Relaxed structures: Fe

In pure Fe, one Fe atom in 36 was replaced by In or Pb. All runs used one cell of 36 atoms, in which the atoms and the lattice relaxed.

Fe (I4/mmm), spin-polarized, relaxed in PBEsol:
{"group": "I4/mmm", "cell": {"a": 2.409, "c": 3.4}, "sites": [["Fe", "2a", 0, 0, 0]]}

In substituting for Fe in Fe (I4/mmm), 1 in 36, spin-polarized, relaxed in PBEsol (doubtful):
{"group": "I4/mmm", "cell": {"a": 10.412, "c": 6.912}, "sites": [["Fe", "2b", 0, 0, 0.5], ["Fe", "4d", 0, 0.5, 0.25], ["Fe", "8h", 0.1679, 0.1679, 0.5], ["Fe", "8h", 0.174, 0.174, 0], ["Fe", "8i", 0, 0.3281, 0], ["Fe", "8j", 0, 0.3351, 0.5], ["Fe", "16k", 0.1673, 0.3327, 0.25], ["Fe", "16n", 0, 0.1752, 0.2649], ["In", "2a", 0, 0, 0]]}

Pb substituting for Fe in Fe (I4/mmm), 1 in 36, spin-polarized, relaxed in PBEsol (doubtful):
{"group": "I4/mmm", "cell": {"a": 10.432, "c": 6.93}, "sites": [["Fe", "2b", 0, 0, 0.5], ["Fe", "4d", 0, 0.5, 0.25], ["Fe", "8h", 0.1677, 0.1677, 0.5], ["Fe", "8h", 0.1754, 0.1754, 0], ["Fe", "8i", 0, 0.329, 0], ["Fe", "8j", 0, 0.335, 0.5], ["Fe", "16k", 0.1675, 0.3325, 0.25], ["Fe", "16n", 0, 0.1767, 0.2661], ["Pb", "2a", 0, 0, 0]]}
